Relaxed structures: RhNi2Al3

Films of RhNi2Al3 with (001) faces were cut to different thicknesses. Each has the bulk's composition, and bare surfaces. Indices refer to the conventional cell of the ordered crystal (C2/m). On the cubic axes of the simpler crystal in which Ni and Rh aren't told apart, (001) is of the type {110}. The in-plane lattice was held at the bulk's, and all atoms relaxed.

The (001) surface of RhNi2Al3 (C2/m), 6.2 Å film, relaxed in PBEsol (VASP):
12
Lattice="5.0464 0.0008 0 -1.8364 4.7003 0 0 0 17.1671" pbc="T T F"
Al 0.929 1.089 6.437
Al 2.534 3.44 6.437
Rh 0.01 3.439 6.602
Ni 3.452 1.09 6.663
Al -0.795 2.26 8.584
Ni 1.751 2.251 8.584
Ni -1.731 4.628 8.584
Al 0.816 4.619 8.584
Ni 3.452 1.09 10.505
Rh 0.01 3.439 10.565
Al 0.929 1.089 10.73
Al 2.534 3.44 10.73

The (001) surface of RhNi2Al3 (C2/m), 12.4 Å film, relaxed in PBEsol (VASP):
24
Lattice="5.0464 0.0008 0 -1.8364 4.7003 0 0 0 23.389" pbc="T T F"
Al 0.997 1.038 6.451
Al 2.606 3.394 6.451
Ni 3.521 1.042 6.646
Rh 0.082 3.39 6.604
Al -0.731 2.191 8.581
Ni 1.798 2.219 8.611
Ni -1.63 4.559 8.608
Al 0.903 4.584 8.581
Ni 3.556 1.019 10.636
Al 1.026 1.053 10.632
Al 2.603 3.362 10.632
Rh 0.082 3.39 10.656
Rh -1.656 4.577 12.733
Al -0.763 2.214 12.757
Ni 1.753 2.249 12.753
Al 0.87 4.606 12.757
Ni 3.511 1.049 14.778
Al 0.994 1.076 14.808
Ni 0.056 3.408 14.781
Al 2.569 3.384 14.808
Ni 1.788 2.226 16.743
Rh -1.656 4.577 16.785
Al -0.735 2.229 16.939
Al 0.867 4.574 16.939

The (001) surface of RhNi2Al3 (C2/m), 18.7 Å film, relaxed in PBEsol (VASP):
36
Lattice="5.0464 0.0008 0 -1.8364 4.7003 0 0 0 29.611" pbc="T T F"
Al 1.007 1.032 6.448
Al 2.615 3.388 6.448
Ni 3.53 1.036 6.644
Rh 0.091 3.384 6.605
Al -0.716 2.179 8.58
Ni 1.81 2.211 8.612
Ni -1.612 4.547 8.608
Al 0.92 4.575 8.58
Al 1.05 1.034 10.628
Ni 3.579 1.003 10.64
Al 2.629 3.347 10.628
Rh 0.109 3.372 10.652
Ni 1.787 2.226 12.721
Rh -1.614 4.549 12.722
Al -0.723 2.185 12.767
Al 0.912 4.579 12.767
Al 1.084 1.046 14.806
Ni 3.618 0.976 14.809
Al 2.63 3.311 14.806
Ni 0.096 3.381 14.802
Al -0.609 2.171 16.844
Al 0.966 4.478 16.844
Ni 1.928 2.13 16.89
Rh -1.554 4.507 16.889
Al 1.085 1.01 18.983
Rh 3.606 0.984 18.959
Al 2.664 3.323 18.983
Ni 0.135 3.354 18.971
Ni 1.904 2.146 20.999
Al -0.616 2.177 21.031
Ni -1.556 4.509 21.003
Al 0.958 4.482 21.031
Rh 3.623 0.972 23.006
Ni 0.184 3.321 22.967
Al 1.099 0.969 23.163
Al 2.708 3.325 23.163
